Relaxed structures: NiB

Superlattices of NiB and NiC were built with (100) interfaces. Each has n planes of B and then n of C, and n was varied. Each stands free: its atoms and lattice relaxed, so the two kinds of layer share one in-plane lattice. The two pure crystals are given unstrained, in the same structure.

NiC (Cmcm), unstable to distortion according to a learned potential, relaxed in PBEsol (VASP):
{"group": "Cmcm", "cell": {"a": 3.661, "b": 6.918, "c": 2.514}, "sites": [["C", "4c", 0, 0.4445, 0.75], ["Ni", "4c", 0, 0.1677, 0.75]]}
